Relaxed structures: PtAs2

In PtAs2, one Pt atom in 8 was replaced by Co, Pd or Ir. All runs used one cell of 24 atoms, in which the atoms and the lattice relaxed.

PtAs2 (Pa-3), relaxed in PBEsol (CP2K):
{"group": "Pa-3", "cell": {"a": 6.018}, "sites": [["As", "8c", 0.1176, 0.6176, 0.8824], ["Pt", "4a", 0, 0, 0]]}

Co substituting for Pt in PtAs2 (Pa-3), 1 in 8, relaxed in r2SCAN (VASP):
{"group": "R-3", "cell": {"a": 8.442, "c": 20.718}, "sites": [["As", "6c", 0, 0, 0.192], ["As", "6c", 0, 0, 0.308], ["As", "18f", 0.0099, 0.7652, 0.0612], ["As", "18f", 0.0138, 0.7566, 0.5643], ["Co", "3a", 0, 0, 0], ["Pt", "3b", 0, 0, 0.5], ["Pt", "9d", 0, 0.5, 0.5], ["Pt", "9e", 0, 0.5, 0]]}

Co substituting for Pt in PtAs2 (Pa-3), 1 in 8, relaxed in PBEsol (CP2K):
{"group": "R-3", "cell": {"a": 8.454, "c": 20.737}, "sites": [["As", "6c", 0, 0, 0.1913], ["As", "6c", 0, 0, 0.3088], ["As", "18f", 0.0072, 0.7647, 0.0607], ["As", "18f", 0.0122, 0.7558, 0.5641], ["Co", "3a", 0, 0, 0], ["Pt", "3b", 0, 0, 0.5], ["Pt", "9d", 0, 0.5, 0.5], ["Pt", "9e", 0, 0.5, 0]]}

Pd substituting for Pt in PtAs2 (Pa-3), 1 in 8, relaxed in r2SCAN (VASP):
{"group": "R-3", "cell": {"a": 8.502, "c": 20.812}, "sites": [["As", "6c", 0, 0, 0.192], ["As", "6c", 0, 0, 0.308], ["As", "18f", 0.0118, 0.7555, 0.0639], ["As", "18f", 0.0121, 0.756, 0.564], ["Pd", "3a", 0, 0, 0], ["Pt", "3b", 0, 0, 0.5], ["Pt", "9d", 0, 0.5, 0.5], ["Pt", "9e", 0, 0.5, 0]]}

Pd substituting for Pt in PtAs2 (Pa-3), 1 in 8, relaxed in PBE (VASP):
{"group": "R-3", "cell": {"a": 8.579, "c": 20.971}, "sites": [["As", "6c", 0, 0, 0.1916], ["As", "6c", 0, 0, 0.3084], ["As", "18f", 0.0109, 0.7551, 0.0637], ["As", "18f", 0.0115, 0.7557, 0.5638], ["Pd", "3a", 0, 0, 0], ["Pt", "3b", 0, 0, 0.5], ["Pt", "9d", 0, 0.5, 0.5], ["Pt", "9e", 0, 0.5, 0]]}

Pd substituting for Pt in PtAs2 (Pa-3), 1 in 8, relaxed in PBEsol (CP2K):
{"group": "R-3", "cell": {"a": 8.518, "c": 20.837}, "sites": [["As", "6c", 0, 0, 0.1912], ["As", "6c", 0, 0, 0.3088], ["As", "18f", 0.0096, 0.7548, 0.0635], ["As", "18f", 0.0102, 0.7551, 0.5637], ["Pd", "3a", 0, 0, 0], ["Pt", "3b", 0, 0, 0.5], ["Pt", "9d", 0, 0.5, 0.5], ["Pt", "9e", 0, 0.5, 0]]}

Ir substituting for Pt in PtAs2 (Pa-3), 1 in 8, relaxed in r2SCAN (VASP):
{"group": "R-3", "cell": {"a": 8.485, "c": 20.813}, "sites": [["As", "6c", 0, 0, 0.1919], ["As", "6c", 0, 0, 0.308], ["As", "18f", 0.0113, 0.7592, 0.0632], ["As", "18f", 0.0129, 0.7567, 0.5641], ["Ir", "3a", 0, 0, 0], ["Pt", "3b", 0, 0, 0.5], ["Pt", "9d", 0, 0.5, 0.5], ["Pt", "9e", 0, 0.5, 0]]}

Ir substituting for Pt in PtAs2 (Pa-3), 1 in 8, relaxed in PBEsol (CP2K):
{"group": "R-3", "cell": {"a": 8.5, "c": 20.838}, "sites": [["As", "6c", 0, 0, 0.191], ["As", "6c", 0, 0, 0.3087], ["As", "18f", 0.0089, 0.758, 0.0629], ["As", "18f", 0.0111, 0.7559, 0.5639], ["Ir", "3a", 0, 0, 0], ["Pt", "3b", 0, 0, 0.5], ["Pt", "9d", 0, 0.5, 0.5], ["Pt", "9e", 0, 0.5, 0]]}
